Relaxed structures: Nb2CN

Biaxial strain was applied to Nb2CN in the (0001) plane. Positive strain is tensile. The atoms and the rest of the lattice relaxed, so that the only stress is the imposed one.

Nb2CN (P3m1), -1.5% biaxial strain in the (0001) plane, relaxed in PBEsol (VASP):
{"group": "P3m1", "cell": {"a": 3.217, "c": 5.889}, "sites": [["C", "1b", "1/3", "2/3", 0.1348], ["N", "1c", "2/3", "1/3", 0.638], ["Nb", "1b", "1/3", "2/3", 0.4778], ["Nb", "1c", "2/3", "1/3", 0.9794]]}

Nb2CN (P3m1), +1.5% biaxial strain in the (0001) plane, relaxed in PBEsol (VASP):
{"group": "P3m1", "cell": {"a": 3.315, "c": 5.64}, "sites": [["C", "1b", "1/3", "2/3", 0.1291], ["N", "1c", "2/3", "1/3", 0.6279], ["Nb", "1b", "1/3", "2/3", 0.4875], ["Nb", "1c", "2/3", "1/3", 0.9856]]}

Nb2CN (P3m1), +3% biaxial strain in the (0001) plane, relaxed in PBEsol (VASP):
{"group": "P3m1", "cell": {"a": 3.364, "c": 5.497}, "sites": [["C", "1b", "1/3", "2/3", 0.1255], ["N", "1c", "2/3", "1/3", 0.622], ["Nb", "1b", "1/3", "2/3", 0.4938], ["Nb", "1c", "2/3", "1/3", 0.9887]]}

Nb2CN (P3m1), +3% biaxial strain in the (0001) plane, other dimensions held, relaxed in PBEsol (VASP):
{"group": "P3m1", "cell": {"a": 3.364, "c": 5.777}, "sites": [["C", "1b", "1/3", "2/3", 0.1298], ["N", "1c", "2/3", "1/3", 0.6293], ["Nb", "1b", "1/3", "2/3", 0.4861], ["Nb", "1c", "2/3", "1/3", 0.9848]]}
